Relaxed structures: Mo3Si4

One point defect at a time was put into Mo3Si4: Si vacancy (10-fold site); Mo-on-Si antisite (10-fold site). The perfect cell has 35 atoms. Its lattice was held, and the atoms relaxed.

Mo3Si4 (I4/mmm), relaxed in r2SCAN+SOC:
{"group": "I4/mmm", "cell": {"a": 3.184, "c": 18.892}, "sites": [["Mo", "2a", 0, 0, 0], ["Mo", "4e", 0, 0, 0.294], ["Si", "4e", 0, 0, 0.1411], ["Si", "4e", 0, 0, 0.4311]]}

A neutral Si vacancy (10-fold site) in Mo3Si4 (I4/mmm), 35-atom cell, relaxed in r2SCAN:
{"group": "I4", "cell": {"a": 7.12, "c": 18.884}, "sites": [["Mo", "2a", 0, 0, 0.1151], ["Mo", "2a", 0, 0, 0.3997], ["Mo", "2a", 0, 0, 0.6932], ["Mo", "8c", 0.0988, 0.6993, 0.6072], ["Mo", "8c", 0.1013, 0.6985, 0.1921], ["Mo", "8c", 0.1036, 0.6931, 0.8983], ["Si", "2a", 0, 0, 0.2606], ["Si", "2a", 0, 0, 0.5394], ["Si", "2a", 0, 0, 0.8374], ["Si", "8c", 0.0946, 0.7141, 0.0381], ["Si", "8c", 0.0986, 0.6986, 0.3312], ["Si", "8c", 0.0996, 0.7023, 0.7607], ["Si", "8c", 0.107, 0.6965, 0.4687]]}

A neutral Si vacancy (10-fold site) in Mo3Si4 (I4/mmm), 35-atom cell, relaxed in PBEsol:
{"group": "I4", "cell": {"a": 7.089, "c": 18.894}, "sites": [["Mo", "2a", 0, 0, 0.1151], ["Mo", "2a", 0, 0, 0.3996], ["Mo", "2a", 0, 0, 0.6931], ["Mo", "8c", 0.0987, 0.6992, 0.6073], ["Mo", "8c", 0.1013, 0.6984, 0.1921], ["Mo", "8c", 0.1035, 0.6936, 0.8984], ["Si", "2a", 0, 0, 0.2602], ["Si", "2a", 0, 0, 0.5399], ["Si", "2a", 0, 0, 0.8376], ["Si", "8c", 0.0944, 0.7151, 0.0382], ["Si", "8c", 0.0988, 0.6986, 0.3311], ["Si", "8c", 0.0996, 0.7023, 0.7604], ["Si", "8c", 0.1058, 0.6968, 0.4689]]}

A neutral Si vacancy (10-fold site) in Mo3Si4 (I4/mmm), 35-atom cell, relaxed in r2SCAN+SOC:
{"group": "I4", "cell": {"a": 7.12, "c": 18.892}, "sites": [["Mo", "2a", 0, 0, 0.1152], ["Mo", "2a", 0, 0, 0.3997], ["Mo", "2a", 0, 0, 0.6932], ["Mo", "8c", 0.0988, 0.6993, 0.6072], ["Mo", "8c", 0.1014, 0.6984, 0.1921], ["Mo", "8c", 0.1036, 0.6931, 0.8983], ["Si", "2a", 0, 0, 0.2606], ["Si", "2a", 0, 0, 0.5394], ["Si", "2a", 0, 0, 0.8374], ["Si", "8c", 0.0946, 0.714, 0.0381], ["Si", "8c", 0.0986, 0.6986, 0.3312], ["Si", "8c", 0.0997, 0.7023, 0.7607], ["Si", "8c", 0.1072, 0.6964, 0.4687]]}

A neutral Mo-on-Si antisite (10-fold site) in Mo3Si4 (I4/mmm), 35-atom cell, relaxed in r2SCAN:
{"group": "I4", "cell": {"a": 7.12, "c": 18.884}, "sites": [["Mo", "2a", 0, 0, 0.1056], ["Mo", "2a", 0, 0, 0.3998], ["Mo", "2a", 0, 0, 0.6955], ["Mo", "2a", 0, 0, 0.972], ["Mo", "8c", 0.0996, 0.6974, 0.8991], ["Mo", "8c", 0.1003, 0.7004, 0.1944], ["Mo", "8c", 0.1004, 0.7008, 0.6055], ["Si", "2a", 0, 0, 0.2582], ["Si", "2a", 0, 0, 0.541], ["Si", "2a", 0, 0, 0.8301], ["Si", "8c", 0.0998, 0.6992, 0.7583], ["Si", "8c", 0.1006, 0.7023, 0.33], ["Si", "8c", 0.1016, 0.6924, 0.0428], ["Si", "8c", 0.1022, 0.7006, 0.4693]]}

A neutral Mo-on-Si antisite (10-fold site) in Mo3Si4 (I4/mmm), 35-atom cell, relaxed in PBEsol:
{"group": "I4", "cell": {"a": 7.089, "c": 18.894}, "sites": [["Mo", "2a", 0, 0, 0.1061], ["Mo", "2a", 0, 0, 0.3998], ["Mo", "2a", 0, 0, 0.6954], ["Mo", "2a", 0, 0, 0.9717], ["Mo", "8c", 0.0996, 0.6974, 0.8991], ["Mo", "8c", 0.1, 0.7007, 0.6057], ["Mo", "8c", 0.1005, 0.7005, 0.1942], ["Si", "2a", 0, 0, 0.2578], ["Si", "2a", 0, 0, 0.5414], ["Si", "2a", 0, 0, 0.8302], ["Si", "8c", 0.0997, 0.6993, 0.758], ["Si", "8c", 0.1006, 0.7022, 0.3299], ["Si", "8c", 0.1011, 0.694, 0.0431], ["Si", "8c", 0.1018, 0.7006, 0.4695]]}

A neutral Mo-on-Si antisite (10-fold site) in Mo3Si4 (I4/mmm), 35-atom cell, relaxed in r2SCAN+SOC:
{"group": "I4", "cell": {"a": 7.12, "c": 18.892}, "sites": [["Mo", "2a", 0, 0, 0.1056], ["Mo", "2a", 0, 0, 0.3999], ["Mo", "2a", 0, 0, 0.6955], ["Mo", "2a", 0, 0, 0.972], ["Mo", "8c", 0.0996, 0.6974, 0.8991], ["Mo", "8c", 0.1003, 0.7005, 0.1944], ["Mo", "8c", 0.1005, 0.7008, 0.6055], ["Si", "2a", 0, 0, 0.2582], ["Si", "2a", 0, 0, 0.541], ["Si", "2a", 0, 0, 0.8301], ["Si", "8c", 0.0998, 0.6992, 0.7583], ["Si", "8c", 0.1006, 0.7024, 0.33], ["Si", "8c", 0.1016, 0.6924, 0.0428], ["Si", "8c", 0.1022, 0.7005, 0.4693]]}
